Relaxed structures: BaSr

Films of BaSr were cut with (001) or (110) faces. Each has the bulk's composition, and bare surfaces. The in-plane lattice was held at the bulk's, and all atoms relaxed.

BaSr (I41/amd), relaxed in r2SCAN (VASP):
{"group": "I4_1/amd", "origin": 2, "cell": {"a": 9.866, "c": 9.838}, "sites": [["Ba", "8c", 0, 0, 0], ["Sr", "8d", 0, 0, 0.5]]}

BaSr (I41/amd), relaxed in PBEsol (GPAW):
{"group": "I4_1/amd", "origin": 2, "cell": {"a": 9.54, "c": 9.573}, "sites": [["Ba", "8c", 0, 0, 0], ["Sr", "8d", 0, 0, 0.5]]}

BaSr (I41/amd), relaxed in WC (SIESTA):
{"group": "I4_1/amd", "origin": 2, "cell": {"a": 9.371, "c": 9.375}, "sites": [["Ba", "8c", 0, 0, 0], ["Sr", "8d", 0, 0, 0.5]]}

The (001) surface of BaSr (I41/amd), 9.6 Å film, relaxed in r2SCAN (VASP):
16
Lattice="9.8657 0 0 0 9.8657 0 0 0 20.1798" pbc="T T F"
Sr 0 2.492 6.441
Ba 4.933 2.466 6.353
Sr 0 7.373 6.441
Ba 4.933 7.399 6.353
Ba 2.447 0 8.939
Ba 7.418 0 8.939
Sr 2.467 4.933 8.949
Sr 7.399 4.933 8.949
Ba 0 2.447 11.241
Sr 4.933 2.467 11.231
Ba 0 7.418 11.241
Sr 4.933 7.399 11.231
Sr 2.492 0 13.739
Sr 7.373 0 13.739
Ba 2.466 4.933 13.827
Ba 7.399 4.933 13.827

The (001) surface of BaSr (I41/amd), 9.6 Å film, relaxed in PBEsol (GPAW):
16
Lattice="9.5403 0 0 0 9.5403 0 0 0 20.1798" pbc="T T F"
Ba 4.77 2.39 6.422
Ba 4.77 7.15 6.422
Sr 0 2.399 6.518
Sr 0 7.141 6.518
Ba 2.367 0 8.964
Ba 7.173 0 8.964
Sr 2.384 4.77 8.977
Sr 7.156 4.77 8.977
Ba 0 2.367 11.216
Sr 4.77 2.384 11.203
Ba 0 7.173 11.216
Sr 4.77 7.156 11.203
Sr 2.399 0 13.662
Sr 7.141 0 13.662
Ba 2.39 4.77 13.758
Ba 7.15 4.77 13.758

The (001) surface of BaSr (I41/amd), 9.6 Å film, relaxed in WC (SIESTA):
16
Lattice="9.3711 0 0 0 9.3711 0 0 0 20.1798" pbc="T T F"
Ba 4.686 2.336 6.584
Ba 4.686 7.035 6.584
Sr 0 2.331 6.653
Sr 0 7.04 6.653
Ba 2.326 0 8.993
Ba 7.045 0 8.993
Sr 2.341 4.686 9.002
Sr 7.03 4.686 9.002
Ba 0 2.326 11.187
Sr 4.686 2.341 11.178
Ba 0 7.045 11.187
Sr 4.686 7.03 11.178
Sr 2.331 0 13.526
Sr 7.04 0 13.526
Ba 2.336 4.686 13.596
Ba 7.035 4.686 13.596

The (110) surface of BaSr (I41/amd), 10.1 Å film, relaxed in r2SCAN (VASP):
12
Lattice="8.536 -0.0251 0 -2.8428 8.0488 0 0 0 19.7458" pbc="T T F"
Ba 7.815 1.996 6.421
Ba -2.121 6.028 6.421
Sr 3.552 2.013 6.544
Sr 2.142 6.011 6.544
Ba 2.134 -0.006 9.873
Ba 6.402 -0.019 9.873
Sr 0.713 4.018 9.873
Sr 4.981 4.006 9.873
Sr 7.82 2 13.201
Sr -2.126 6.023 13.201
Ba 3.547 2.008 13.325
Ba 2.147 6.015 13.325

The (110) surface of BaSr (I41/amd), 10.1 Å film, relaxed in PBEsol (GPAW):
12
Lattice="8.2717 -0.0001 0 -2.7318 7.8075 0 0 0 19.7458" pbc="T T F"
Ba -0.674 1.959 6.507
Ba 6.214 5.849 6.507
Sr 3.464 1.961 6.619
Sr 2.075 5.846 6.619
Ba 2.068 0 9.873
Ba 6.204 0 9.873
Sr 0.702 3.904 9.873
Sr 4.838 3.904 9.873
Sr -0.671 1.962 13.127
Sr 6.211 5.846 13.127
Ba 3.462 1.959 13.239
Ba 2.078 5.849 13.239

The (110) surface of BaSr (I41/amd), 10.1 Å film, relaxed in WC (SIESTA):
12
Lattice="8.1161 -0.0125 0 -2.6922 7.6566 0 0 0 19.7458" pbc="T T F"
Ba -0.663 1.919 6.628
Ba 6.087 5.725 6.628
Sr 3.397 1.916 6.723
Sr 2.027 5.728 6.723
Ba 2.029 -0.003 9.873
Ba 6.087 -0.009 9.873
Sr 0.683 3.825 9.873
Sr 4.741 3.819 9.873
Sr -0.662 1.922 13.022
Sr 6.086 5.722 13.022
Ba 3.395 1.913 13.118
Ba 2.029 5.731 13.118
